Relaxed structures: MoCrC

Films of MoCrC with (11-20) faces were cut to different thicknesses. Each has the bulk's composition, and bare surfaces. The in-plane lattice was held at the bulk's, and all atoms relaxed.

MoCrC (P3m1), relaxed in PBEsol (our DFT code):
{"group": "P3m1", "cell": {"a": 2.925, "c": 4.423}, "sites": [["C", "1a", 0, 0, 0.4799], ["Cr", "1b", "1/3", "2/3", 0.2593], ["Mo", "1c", "2/3", "1/3", 0.7608]]}

The (11-20) surface of MoCrC (P3m1), 4.4 Å film, relaxed in PBEsol (our DFT code):
9
Lattice="4.423 0 0 0 5.0663 0 0 0 15.925" pbc="T T F"
C 2.303 2.534 6.409
Mo 1.011 4.059 6.648
Cr 3.349 1.025 6.809
Mo 1.025 1.69 7.963
Cr 3.327 3.385 7.963
C 2.225 5.019 7.963
Cr 3.349 1.025 9.116
Mo 1.011 4.059 9.278
C 2.303 2.534 9.517

The (11-20) surface of MoCrC (P3m1), 4.4 Å film, relaxed in r2SCAN (VASP):
9
Lattice="4.446 0 0 0 5.1056 0 0 0 15.925" pbc="T T F"
C 2.321 2.562 6.395
Mo 0.995 4.052 6.635
Cr 3.382 1.056 6.848
Mo 1.035 1.696 7.963
Cr 3.376 3.452 7.963
C 2.202 5.04 7.963
Cr 3.382 1.056 9.077
Mo 0.995 4.052 9.29
C 2.321 2.562 9.53

The (11-20) surface of MoCrC (P3m1), 5.9 Å film, spin-polarized, relaxed in PBEsol (our DFT code):
12
Lattice="4.423 0 0 0 5.0663 0 0 0 17.3876" pbc="T T F"
C 2.304 2.536 6.432
Mo 0.964 4.031 6.679
Cr 3.38 1.039 6.766
Mo 1.033 1.66 7.948
Cr 3.305 3.407 7.919
C 2.283 5.059 7.898
Mo 1.033 4.194 9.44
Cr 3.305 0.874 9.469
C 2.283 2.526 9.49
Cr 3.38 3.572 10.622
Mo 0.964 1.498 10.709
C 2.304 0.003 10.955

The (11-20) surface of MoCrC (P3m1), 5.9 Å film, spin-polarized, relaxed in r2SCAN (VASP) (doubtful):
12
Lattice="4.446 0 0 0 5.1056 0 0 0 17.3876" pbc="T T F"
C 2.262 2.598 6.4
Cr 3.402 1.044 6.608
Mo 0.964 4.054 6.648
Mo 1.094 1.664 7.942
Cr 3.342 3.435 7.921
C 2.274 5.075 7.878
Mo 1.094 4.217 9.445
Cr 3.342 0.882 9.467
C 2.274 2.522 9.51
Mo 0.964 1.501 10.739
Cr 3.402 3.597 10.779
C 2.262 0.045 10.988

The (11-20) surface of MoCrC (P3m1), 7.3 Å film, relaxed in PBEsol (our DFT code):
15
Lattice="4.423 0 0 0 5.0663 0 0 0 18.8501" pbc="T T F"
C 2.316 2.533 6.437
Mo 0.965 4.036 6.69
Cr 3.398 1.045 6.804
Mo 1.013 1.667 7.934
Cr 3.304 3.389 7.935
C 2.285 5.058 7.894
Cr 3.243 0.874 9.425
C 2.286 2.532 9.425
Mo 1.08 4.203 9.425
Mo 1.013 1.667 10.916
Cr 3.304 3.389 10.915
C 2.285 5.058 10.956
Cr 3.398 1.045 12.046
Mo 0.965 4.036 12.16
C 2.316 2.533 12.413

The (11-20) surface of MoCrC (P3m1), 7.3 Å film, relaxed in r2SCAN (VASP):
15
Lattice="4.446 0 0 0 5.1056 0 0 0 18.8501" pbc="T T F"
C 2.319 2.554 6.414
Mo 0.957 4.06 6.68
Cr 3.425 1.056 6.788
Mo 1.008 1.67 7.917
Cr 3.329 3.417 7.896
C 2.299 5.099 7.876
Cr 3.259 0.9 9.425
C 2.303 2.557 9.425
Mo 1.106 4.229 9.425
Mo 1.008 1.67 10.933
Cr 3.329 3.417 10.954
C 2.299 5.099 10.974
Cr 3.425 1.056 12.062
Mo 0.957 4.06 12.17
C 2.319 2.554 12.436
